Relaxed structures: Ti3Mo3C2N4

In Ti3Mo3C2N4, every N atom was replaced by O or P. Each began in the structure of Ti3Mo3C2N4, and the atoms and the lattice relaxed within its symmetry.

Ti3Mo3C2O4 (P-3m1), unstable to distortion according to a learned potential, relaxed in PBEsol:
{"group": "P-3m1", "cell": {"a": 2.866, "c": 17.004}, "sites": [["C", "2d", "1/3", "2/3", 0.5805], ["Mo", "1a", 0, 0, 0], ["Mo", "2c", 0, 0, 0.1754], ["O", "2d", "1/3", "2/3", 0.2612], ["O", "2d", "1/3", "2/3", 0.9128], ["Ti", "1b", 0, 0, 0.5], ["Ti", "2c", 0, 0, 0.3449]]}

Ti3Mo3C2P4 (P-3m1), relaxed in PBEsol:
{"group": "P-3m1", "cell": {"a": 3.127, "c": 18.437}, "sites": [["C", "2d", "1/3", "2/3", 0.5733], ["Mo", "1a", 0, 0, 0], ["Mo", "2c", 0, 0, 0.1761], ["P", "2d", "1/3", "2/3", 0.265], ["P", "2d", "1/3", "2/3", 0.9118], ["Ti", "1b", 0, 0, 0.5], ["Ti", "2c", 0, 0, 0.3604]]}

Ti3Mo3C2O4 (P-3m1), held on the lattice of Ti3Mo3C2N4, relaxed in r2SCAN:
{"group": "P-3m1", "cell": {"a": 2.937, "c": 16.314}, "sites": [["C", "2d", "1/3", "2/3", 0.5823], ["Mo", "1a", 0, 0, 0], ["Mo", "2c", 0, 0, 0.1737], ["O", "2d", "1/3", "2/3", 0.2629], ["O", "2d", "1/3", "2/3", 0.9125], ["Ti", "1b", 0, 0, 0.5], ["Ti", "2c", 0, 0, 0.3435]]}

Ti3Mo3C2O4 (P-3m1), held on the lattice of Ti3Mo3C2N4, relaxed in PBEsol:
{"group": "P-3m1", "cell": {"a": 2.908, "c": 16.303}, "sites": [["C", "2d", "1/3", "2/3", 0.5819], ["Mo", "1a", 0, 0, 0], ["Mo", "2c", 0, 0, 0.1733], ["O", "2d", "1/3", "2/3", 0.2605], ["O", "2d", "1/3", "2/3", 0.9132], ["Ti", "1b", 0, 0, 0.5], ["Ti", "2c", 0, 0, 0.3427]]}
